Relaxed structures: Cs2KMoBrCl5

In Cs2KMoBrCl5, every Mo atom was replaced by Cr or W. Each began in the structure of Cs2KMoBrCl5, and the atoms and the lattice relaxed within its symmetry.

Cs2KMoBrCl5 (I4mm), spin-polarized, relaxed in r2SCAN (VASP):
{"group": "I4mm", "cell": {"a": 7.665, "c": 11.11}, "sites": [["Br", "2a", 0, 0, 0.2697], ["Cl", "2a", 0, 0, 0.725], ["Cl", "8c", 0.2263, 0.2263, 0.5041], ["Cs", "4b", 0, 0.5, 0.247], ["K", "2a", 0, 0, 0.9904], ["Mo", "2a", 0, 0, 0.5042]]}

Cs2KMoBrCl5 (I4mm), spin-polarized, relaxed in BEEF-vdW (VASP):
{"group": "I4mm", "cell": {"a": 7.836, "c": 11.372}, "sites": [["Br", "2a", 0, 0, 0.2719], ["Cl", "2a", 0, 0, 0.7228], ["Cl", "8c", 0.2239, 0.2239, 0.5035], ["Cs", "4b", 0, 0.5, 0.2487], ["K", "2a", 0, 0, 0.99], ["Mo", "2a", 0, 0, 0.504]]}

Cs2KMoBrCl5 (I4mm), spin-polarized, relaxed in BLYP (SIESTA):
{"group": "I4mm", "cell": {"a": 7.806, "c": 11.35}, "sites": [["Br", "2a", 0, 0, 0.2711], ["Cl", "2a", 0, 0, 0.7253], ["Cl", "8c", 0.2259, 0.2259, 0.5052], ["Cs", "4b", 0, 0.5, 0.2438], ["K", "2a", 0, 0, 0.9898], ["Mo", "2a", 0, 0, 0.5052]]}

Cs2KCrBrCl5 (I4mm), spin-polarized, relaxed in PBEsol (VASP):
{"group": "I4mm", "cell": {"a": 7.461, "c": 10.831}, "sites": [["Br", "2a", 0, 0, 0.275], ["Cl", "2a", 0, 0, 0.7201], ["Cl", "8c", 0.2205, 0.2205, 0.5043], ["Cr", "2a", 0, 0, 0.5051], ["Cs", "4b", 0, 0.5, 0.2462], ["K", "2a", 0, 0, 0.9902]]}

Cs2KCrBrCl5 (I4mm), spin-polarized, relaxed in BEEF-vdW (VASP):
{"group": "I4mm", "cell": {"a": 7.726, "c": 11.224}, "sites": [["Br", "2a", 0, 0, 0.2761], ["Cl", "2a", 0, 0, 0.7184], ["Cl", "8c", 0.2187, 0.2187, 0.5033], ["Cr", "2a", 0, 0, 0.5047], ["Cs", "4b", 0, 0.5, 0.2487], ["K", "2a", 0, 0, 0.9899]]}

Cs2KCrBrCl5 (I4mm), spin-polarized, relaxed in BLYP (SIESTA):
{"group": "I4mm", "cell": {"a": 7.695, "c": 11.191}, "sites": [["Br", "2a", 0, 0, 0.275], ["Cl", "2a", 0, 0, 0.7204], ["Cl", "8c", 0.2203, 0.2203, 0.5044], ["Cr", "2a", 0, 0, 0.5055], ["Cs", "4b", 0, 0.5, 0.2458], ["K", "2a", 0, 0, 0.9896]]}

Cs2KWBrCl5 (I4mm), relaxed in PBEsol (VASP):
{"group": "I4mm", "cell": {"a": 7.517, "c": 10.903}, "sites": [["Br", "2a", 0, 0, 0.271], ["Cl", "2a", 0, 0, 0.7238], ["Cl", "8c", 0.225, 0.225, 0.5044], ["Cs", "4b", 0, 0.5, 0.2465], ["K", "2a", 0, 0, 0.9903], ["W", "2a", 0, 0, 0.5041]]}

Cs2KWBrCl5 (I4mm), relaxed in BEEF-vdW (VASP):
{"group": "I4mm", "cell": {"a": 7.784, "c": 11.305}, "sites": [["Br", "2a", 0, 0, 0.2729], ["Cl", "2a", 0, 0, 0.7214], ["Cl", "8c", 0.2225, 0.2225, 0.5036], ["Cs", "4b", 0, 0.5, 0.249], ["K", "2a", 0, 0, 0.9899], ["W", "2a", 0, 0, 0.5036]]}

Cs2KWBrCl5 (I4mm), relaxed in BLYP (SIESTA):
{"group": "I4mm", "cell": {"a": 7.752, "c": 11.283}, "sites": [["Br", "2a", 0, 0, 0.2715], ["Cl", "2a", 0, 0, 0.7244], ["Cl", "8c", 0.2248, 0.2248, 0.5051], ["Cs", "4b", 0, 0.5, 0.2447], ["K", "2a", 0, 0, 0.9896], ["W", "2a", 0, 0, 0.5049]]}
